Relaxed structures: Rh3CoAl4

In Rh3CoAl4, one Al atom in 16 (8-fold site) was replaced by Zn, Ga or Pb. All runs used one cell of 32 atoms, in which the atoms and the lattice relaxed.

Rh3CoAl4 (P4/mmm), spin-polarized, relaxed in PBEsol:
{"group": "P4/mmm", "cell": {"a": 2.943, "c": 11.71}, "sites": [["Al", "2h", 0.5, 0.5, 0.1154], ["Al", "2h", 0.5, 0.5, 0.3718], ["Co", "1a", 0, 0, 0], ["Rh", "1b", 0, 0, 0.5], ["Rh", "2g", 0, 0, 0.2448]]}

Rh3CoAl4 (P4/mmm), spin-polarized, relaxed in HSE06 (doubtful):
{"group": "P4/mmm", "cell": {"a": 2.937, "c": 11.897}, "sites": [["Al", "2h", 0.5, 0.5, 0.1171], ["Al", "2h", 0.5, 0.5, 0.3727], ["Co", "1a", 0, 0, 0], ["Rh", "1b", 0, 0, 0.5], ["Rh", "2g", 0, 0, 0.248]]}

Zn substituting for Al (8-fold site) in Rh3CoAl4 (P4/mmm), 1 in 16, spin-polarized, relaxed in PBEsol:
{"group": "I4mm", "cell": {"a": 5.884, "c": 23.438}, "sites": [["Al", "2a", 0, 0, 0.0635], ["Al", "2a", 0, 0, 0.1922], ["Al", "2a", 0, 0, 0.3084], ["Al", "2a", 0, 0, 0.5634], ["Al", "2a", 0, 0, 0.6922], ["Al", "2a", 0, 0, 0.8084], ["Al", "2a", 0, 0, 0.9359], ["Al", "4b", 0, 0.5, 0.0638], ["Al", "4b", 0, 0.5, 0.1922], ["Al", "4b", 0, 0.5, 0.3081], ["Al", "4b", 0, 0.5, 0.4359], ["Co", "8c", 0.25, 0.25, 0.2499], ["Rh", "8c", 0.2488, 0.2488, 0.0005], ["Rh", "8c", 0.2489, 0.2489, 0.8719], ["Rh", "8c", 0.25, 0.25, 0.6277], ["Zn", "2a", 0, 0, 0.436]]}

Zn substituting for Al (8-fold site) in Rh3CoAl4 (P4/mmm), 1 in 16, spin-polarized, relaxed in HSE06 (doubtful):
{"group": "I4mm", "cell": {"a": 5.909, "c": 23.427}, "sites": [["Al", "2a", 0, 0, 0.0635], ["Al", "2a", 0, 0, 0.1919], ["Al", "2a", 0, 0, 0.3088], ["Al", "2a", 0, 0, 0.5632], ["Al", "2a", 0, 0, 0.6919], ["Al", "2a", 0, 0, 0.8086], ["Al", "2a", 0, 0, 0.936], ["Al", "4b", 0, 0.5, 0.0637], ["Al", "4b", 0, 0.5, 0.1919], ["Al", "4b", 0, 0.5, 0.3083], ["Al", "4b", 0, 0.5, 0.4361], ["Co", "8c", 0.25, 0.25, 0.2498], ["Rh", "8c", 0.2481, 0.2481, 0.0007], ["Rh", "8c", 0.2483, 0.2483, 0.8719], ["Rh", "8c", 0.2499, 0.2499, 0.6275], ["Zn", "2a", 0, 0, 0.4362]]}

Ga substituting for Al (8-fold site) in Rh3CoAl4 (P4/mmm), 1 in 16, spin-polarized, relaxed in PBEsol:
{"group": "I4mm", "cell": {"a": 5.889, "c": 23.437}, "sites": [["Al", "2a", 0, 0, 0.0639], ["Al", "2a", 0, 0, 0.1922], ["Al", "2a", 0, 0, 0.3072], ["Al", "2a", 0, 0, 0.5646], ["Al", "2a", 0, 0, 0.6923], ["Al", "2a", 0, 0, 0.8078], ["Al", "2a", 0, 0, 0.9359], ["Al", "4b", 0, 0.5, 0.0642], ["Al", "4b", 0, 0.5, 0.1923], ["Al", "4b", 0, 0.5, 0.3076], ["Al", "4b", 0, 0.5, 0.4359], ["Co", "8c", 0.2499, 0.2499, 0.7499], ["Ga", "2a", 0, 0, 0.4359], ["Rh", "8c", 0.2499, 0.2499, 0.0001], ["Rh", "8c", 0.2499, 0.2499, 0.8723], ["Rh", "8c", 0.2499, 0.2499, 0.1276]]}

Ga substituting for Al (8-fold site) in Rh3CoAl4 (P4/mmm), 1 in 16, spin-polarized, relaxed in HSE06 (doubtful):
{"group": "I4mm", "cell": {"a": 5.877, "c": 23.818}, "sites": [["Al", "2a", 0, 0, 0.0635], ["Al", "2a", 0, 0, 0.1914], ["Al", "2a", 0, 0, 0.308], ["Al", "2a", 0, 0, 0.5642], ["Al", "2a", 0, 0, 0.6915], ["Al", "2a", 0, 0, 0.8087], ["Al", "2a", 0, 0, 0.9363], ["Al", "4b", 0, 0.5, 0.0638], ["Al", "4b", 0, 0.5, 0.1914], ["Al", "4b", 0, 0.5, 0.3084], ["Al", "4b", 0, 0.5, 0.4363], ["Co", "8c", 0.2499, 0.2499, 0.7499], ["Ga", "2a", 0, 0, 0.4365], ["Rh", "8c", 0.2496, 0.2496, 0.0002], ["Rh", "8c", 0.2497, 0.2497, 0.8738], ["Rh", "8c", 0.2499, 0.2499, 0.1261]]}

Pb substituting for Al (8-fold site) in Rh3CoAl4 (P4/mmm), 1 in 16, spin-polarized, relaxed in PBEsol:
{"group": "I4mm", "cell": {"a": 5.922, "c": 23.775}, "sites": [["Al", "2a", 0, 0, 0.0668], ["Al", "2a", 0, 0, 0.192], ["Al", "2a", 0, 0, 0.3049], ["Al", "2a", 0, 0, 0.567], ["Al", "2a", 0, 0, 0.6922], ["Al", "2a", 0, 0, 0.8051], ["Al", "2a", 0, 0, 0.936], ["Al", "4b", 0, 0.5, 0.066], ["Al", "4b", 0, 0.5, 0.1922], ["Al", "4b", 0, 0.5, 0.3059], ["Al", "4b", 0, 0.5, 0.4359], ["Co", "8c", 0.2498, 0.2498, 0.249], ["Pb", "2a", 0, 0, 0.436], ["Rh", "8c", 0.2443, 0.2443, 0.8696], ["Rh", "8c", 0.2445, 0.2445, 0.0029], ["Rh", "8c", 0.2499, 0.2499, 0.6286]]}

Pb substituting for Al (8-fold site) in Rh3CoAl4 (P4/mmm), 1 in 16, spin-polarized, relaxed in HSE06 (doubtful):
{"group": "I4mm", "cell": {"a": 5.923, "c": 24.025}, "sites": [["Al", "2a", 0, 0, 0.0664], ["Al", "2a", 0, 0, 0.1913], ["Al", "2a", 0, 0, 0.3054], ["Al", "2a", 0, 0, 0.567], ["Al", "2a", 0, 0, 0.6916], ["Al", "2a", 0, 0, 0.806], ["Al", "2a", 0, 0, 0.9364], ["Al", "4b", 0, 0.5, 0.0657], ["Al", "4b", 0, 0.5, 0.1915], ["Al", "4b", 0, 0.5, 0.3065], ["Al", "4b", 0, 0.5, 0.436], ["Co", "8c", 0.2499, 0.2499, 0.2489], ["Pb", "2a", 0, 0, 0.4364], ["Rh", "8c", 0.2442, 0.2442, 0.8713], ["Rh", "8c", 0.2446, 0.2446, 0.0027], ["Rh", "8c", 0.25, 0.25, 0.6271]]}
